Relaxed structures: SrCaTi2O6

In SrCaTi2O6, every Ti atom was replaced by Zr, Sn or Hf. Each began in the structure of SrCaTi2O6, and the atoms and the lattice relaxed within its symmetry.

SrCaTi2O6 (P4/mmm), unstable to distortion according to a learned potential, relaxed in LDA (Quantum ESPRESSO):
{"group": "P4/mmm", "cell": {"a": 5.421, "c": 3.831}, "sites": [["Ca", "1a", 0, 0, 0], ["O", "2f", 0, 0.5, 0], ["O", "4k", 0.2478, 0.2478, 0.5], ["Sr", "1c", 0.5, 0.5, 0], ["Ti", "2e", 0, 0.5, 0.5]]}

SrCaZr2O6 (P4/mmm), unstable to distortion according to a learned potential, relaxed in LDA (Quantum ESPRESSO):
{"group": "P4/mmm", "cell": {"a": 5.772, "c": 4.081}, "sites": [["Ca", "1a", 0, 0, 0], ["O", "2f", 0, 0.5, 0], ["O", "4k", 0.2488, 0.2488, 0.5], ["Sr", "1c", 0.5, 0.5, 0], ["Zr", "2e", 0, 0.5, 0.5]]}

SrCaSn2O6 (P4/mmm), unstable to distortion according to a learned potential, relaxed in LDA (Quantum ESPRESSO):
{"group": "P4/mmm", "cell": {"a": 5.662, "c": 4.002}, "sites": [["Ca", "1a", 0, 0, 0], ["O", "2f", 0, 0.5, 0], ["O", "4k", 0.2474, 0.2474, 0.5], ["Sn", "2e", 0, 0.5, 0.5], ["Sr", "1c", 0.5, 0.5, 0]]}

SrCaHf2O6 (P4/mmm), unstable to distortion according to a learned potential, relaxed in LDA (Quantum ESPRESSO):
{"group": "P4/mmm", "cell": {"a": 5.734, "c": 4.054}, "sites": [["Ca", "1a", 0, 0, 0], ["Hf", "2e", 0, 0.5, 0.5], ["O", "2f", 0, 0.5, 0], ["O", "4k", 0.2487, 0.2487, 0.5], ["Sr", "1c", 0.5, 0.5, 0]]}

SrCaHf2O6 (P4/mmm), held on the lattice of SrCaTi2O6, relaxed in LDA (Quantum ESPRESSO):
{"group": "P4/mmm", "cell": {"a": 5.421, "c": 3.831}, "sites": [["Ca", "1a", 0, 0, 0], ["Hf", "2e", 0, 0.5, 0.5], ["O", "2f", 0, 0.5, 0], ["O", "4k", 0.2472, 0.2472, 0.5], ["Sr", "1c", 0.5, 0.5, 0]]}
